PbZrPI (R3m)

This crystal was built from SrZrPI (R3m; itself made from SmSe by substitution) by replacing Sr by Pb.

How was it computed?
VASP relaxed the cell in r2SCAN, with PBE PAW potentials (P, Zr_sv, I, Pb_d), a 520 eV cutoff, Gaussian smearing of 0.1 eV. That geometry also served for the hybrid HSE06 (VASP). A copy was also relaxed with PBEsol (VASP) and the machine-learned potential MACE-MPA-0.

Computing times, on virtual CPUs of a shared AMD EPYC server
Method | k-points | One run
r2SCAN (VASP) | 10×10×10 | not given
r2SCAN (GPAW) | 10×10×10 | 9.6 min on 8 CPUs
PBEsol (VASP) | 10×10×10 | not given
SCAN (GPAW) | 10×10×10 | 19 min on 4 CPUs
MS0 (VASP) | 10×10×10 | not given
HSE06 (VASP) | 8×8×8 | not given
sX-LDA (VASP) | 8×8×8 | not given
MACE-MPA-0 | n/a | under 1 s on 1 CPU
One run is the wall time to compute the 4-atom cell from scratch, at fixed geometry with those k-points, plus any analysis of its bands, orbitals and charges, which differs between methods. HSE06 (VASP) takes its exact exchange from every second k-point along each axis. sX-LDA (VASP) takes its exact exchange from every second k-point along each axis.

A machine-learned potential finds that this structure, once disturbed, distorts and gains at least 116 meV per atom. The formation energy's elemental references include the I2 molecule and orthorhombic P. The Fermi velocity is from interpolated bands, which at times puts it 10 to 20% too low. HSE06 tends to make a metal's bands too wide and its moments too large, so a GGA is often nearer to measurement. The density of states is a broadened average over interpolated bands, and can be 20% or more from the value at the Fermi level itself.

What does the calculation predict?
Method | Formation energy (eV/atom) | Volume per atom (Å³) | Density of states at E_F (states/eV per atom) | Mean Fermi velocity (10⁵ m/s)
r2SCAN | −0.641 | 29.85 | 0.61 | 2.4
HSE06 | n/a | n/a | 0.32 | 4.2
PBEsol | −0.564 | 28.03 | 0.61 | 2.3
MACE-MPA-0 | −0.625 | 32.14 | n/a | n/a

It has no band gap in r2SCAN, and the states at the Fermi level are mainly Zr d. It has none in HSE06 or sX-LDA either.

What is known of its stability?
At 0 K, MACE-MPA-0 finds almost no stiffness against one strain.

Where are the atoms?
{"space_group": "R3m (No. 160, hexagonal axes)", "abc_angstrom": [4.135, 4.135, 24.186], "angles": [90, 90, 120], "sites": [["P", "3a", 0, 0, 0.4813], ["Pb", "3a", 0, 0, 0.2176], ["Zr", "3a", 0, 0, 0.778], ["I", "3a", 0, 0, 0.0231]]}